Zn3HgSSeTe2 (Fmm2)

Zn3HgSSeTe2 was modelled from Cd4SSeTe2 (P-4m2; itself made from Cd2SeTe by substitution) by replacing Cd by Zn, then replacing 25% of the Zn by Hg in an ordered pattern.

Method
The geometry is from r2SCAN (VASP, 450 eV cutoff) under symmetry constraints. Single-point runs followed with the hybrid HSE06 (VASP). Values from PBEsol (VASP) follow a separate relaxation.

Computing times, on virtual CPUs of a shared Intel Xeon server
Method | k-points | One run
r2SCAN (VASP) | 5×5×5 | 2.5 min on 16 CPUs
PBEsol (VASP) | 5×5×5 | 4.1 min on 4 CPUs
HSE06 (VASP) | 3×3×3 | 8.7 min on 16 CPUs
One run is the wall time to compute the 16-atom cell from scratch, at fixed geometry with those k-points, plus any analysis of its bands, orbitals and charges, which differs between methods.

Spin-orbit coupling is left out of the properties listed below, though the crystal holds Hg and Te. The formation energy's elemental references include the S8 molecule.

Properties
Method | Band gap (eV) | Formation energy (eV/atom) | Volume per atom (Å³) | Harmonic-mean electron mass (m_e)
r2SCAN | 0.81 | −0.559 | 26.25 | 0.097
HSE06 | 1.27 | n/a | n/a | n/a
PBEsol | 0.35 | −0.424 | 25.72 | 0.054

In r2SCAN the gap is direct in this ordered cell.

Stability
At 0 K, the machine-learned potential PET-OMat-S finds no imaginary vibration in a supercell of 64 atoms. Its r2SCAN energy of mixing from Zn4SSeTe2 and Hg4SSeTe2 in the P-4m2 structure is +7 meV/atom.

Structure
The crystal is orthorhombic (Fmm2). Its primitive cell in extended XYZ format, in Å:
16
Lattice="-4.208 4.2298 0 -4.208 -4.2298 0 4.208 0 11.8009" pbc="T T T"
S -6.312 1.97 0.085
S -6.312 -1.97 0.085
Se -2.104 -2.046 5.97
Se -2.104 2.046 5.97
Hg -6.312 0 4.358
Hg 2.104 0 10.487
Zn -2.104 0 4.594
Zn -4.208 -2.115 1.263
Zn -4.208 2.115 1.263
Zn -2.104 0 10.596
Zn 0 2.115 7.307
Zn 0 -2.115 7.307
Te -0.169 0 2.806
Te -4.039 0 2.806
Te -0.118 0 8.855
Te -4.09 0 8.855